Computed properties of ThCrSe3 (Cmcm)

ThCrSe3 was derived from ThMnSe3 (Cmcm) by replacing Mn by Cr.

The geometry is from PBEsol (420 eV cutoff) under symmetry constraints. Single-point runs followed with the hybrid HSE06. Values from the machine-learned potential SevenNet-l3i5 follow a separate relaxation.

Computing times, on virtual CPUs of a shared Intel Xeon (Granite Rapids) server
Method | k-points | One run
PBEsol | 9×9×4 | 1.8 min on 8 CPUs
r2SCAN | 9×9×4 | 2.2 min on 6 CPUs
HSE06 | 5×5×2 | 3 min on 16 CPUs
SevenNet-l3i5 | n/a | under 1 s on 1 CPU
One run is the wall time to compute the 10-atom cell from scratch, at fixed geometry with those k-points, plus any analysis of its bands, orbitals and charges, which differs between methods.

A machine-learned potential finds that this structure, once disturbed, distorts and gains at least 7 meV per atom. The density of states is a broadened average over interpolated bands, and can be 20% or more from the value at the Fermi level itself. Bulk ThCrSe3 was computed with parallel spins. At its relaxed geometry under PBEsol, the lower of two antiparallel starts ends about 30 meV per magnetic atom higher, and no other order was tried.

Property | PBEsol | HSE06 | SevenNet-l3i5
Formation energy (eV/atom) | −1.145 | n/a | −1.178
Spin moment per atom (μB) | 0.68 | 0.79 | n/a
Volume per atom (Å³) | 21.60 | n/a | 23.36
Density of states at E_F (states/eV per atom) | 0.55 | n/a | n/a

It has no band gap in PBEsol.

At 0 K, SevenNet-l3i5 finds almost no stiffness against one strain.

The crystal is orthorhombic (Cmcm). Its primitive cell in JSON:
{"lattice_angstrom": [[1.988, -5.8498, 0.0], [1.988, 5.8498, 0.0], [0.0, 0.0, 9.287]], "species": ["Cr", "Cr", "Se", "Se", "Se", "Se", "Se", "Se", "Th", "Th"], "fractional": [[0.0, 0.0, 0.0], [0.0, 0.0, 0.5], [0.9246, 0.0754, 0.25], [0.0754, 0.9246, 0.75], [0.6384, 0.3616, 0.4538], [0.3616, 0.6384, 0.5462], [0.3616, 0.6384, 0.9538], [0.6384, 0.3616, 0.0462], [0.7625, 0.2375, 0.75], [0.2375, 0.7625, 0.25]]}